Trigonal HgBe4STe4 from first principles

HgBe4STe4 was built from HgZn4STe4 (R3m; itself made from ZnTe by substitution) by replacing Zn by Be.

The DFT code relaxed the cell in r2SCAN, with the DFT code's soft PAW datasets, plane waves to 500 eV, Gaussian smearing of 0.02 eV. A copy was also relaxed with the hybrid HSE06 and PBEsol.

Computing times, on virtual CPUs of a shared AMD EPYC server
Method | k-points | One run
r2SCAN | 8×8×8 | 2.7 min on 1 CPU
PBEsol | 8×8×8 | 1.8 min on 1 CPU
r2SCAN+D3(BJ) | 8×8×8 | 1.8 min on 1 CPU
HSEsol | 4×4×4 | 1.7 min on 2 CPUs
HSE06 | 4×4×4 | 92 s on 2 CPUs
One run is the wall time to compute the 10-atom cell from scratch, at fixed geometry with those k-points, plus any analysis of its bands, orbitals and charges, which differs between methods. Semilocal runs correct the energies, forces and stresses of HSEsol and HSE06 for a coarse k-mesh, and a single run's time leaves them out.

A machine-learned potential finds that this structure, once disturbed, distorts and gains at least 35 meV per atom. Spin-orbit coupling is left out of the properties listed below, though the crystal holds Hg and Te. The formation energy's elemental references include the S8 molecule. The HSE06 k-mesh is coarse, which can put its gap about 0.05 eV off.

The crystal is trigonal (R3m). Its primitive cell in POSCAR format:
HgBe4STe4
1.0
3.4711 -2.004 0
0 -4.008 0
-1.157 2.004 -16.6725
S Be Te Hg
1 4 4 1
Direct
0.2552 0.2552 0.7655
0.6959 0.6959 0.0876
0.0945 0.0945 0.2835
0.9102 0.9102 0.7305
0.2968 0.2968 0.8903
0.0458 0.0458 0.1373
0.4439 0.4439 0.3317
0.862 0.862 0.586
0.6473 0.6473 0.942
0.4986 0.4986 0.4957

Property | Method and value
Band gap (eV) | r2SCAN gives 0.76, HSE06 gives 1.14, PBEsol gives 0.36
Formation energy (eV/atom) | r2SCAN gives −0.410, HSE06 gives −0.434, PBEsol gives −0.314
Volume per atom (Å³) | r2SCAN gives 23.20, HSE06 gives 22.93, PBEsol gives 22.56
Bulk modulus (GPa) | PBEsol gives 58

In r2SCAN the gap is nearly direct; the valence edge is mainly Te p.

At 0 K, r2SCAN finds no imaginary vibration at the zone centre, though the machine-learned potential PET-MAD-S 1.6 finds a vibration that is very soft or unstable.